Relaxed structures: Ba2TiSnO6

In Ba2TiSnO6, every Sn atom was replaced by Zr, Nb, Hf or Pb. Each began in the structure of Ba2TiSnO6, and the atoms and the lattice relaxed within its symmetry.

Ba2TiNbO6 (Fm-3m), relaxed in PBEsol (VASP):
{"group": "Fm-3m", "cell": {"a": 8.069}, "sites": [["Ba", "8c", 0.25, 0.25, 0.25], ["Nb", "4a", 0, 0, 0], ["O", "24e", 0, 0, 0.2507], ["Ti", "4b", 0, 0, 0.5]]}
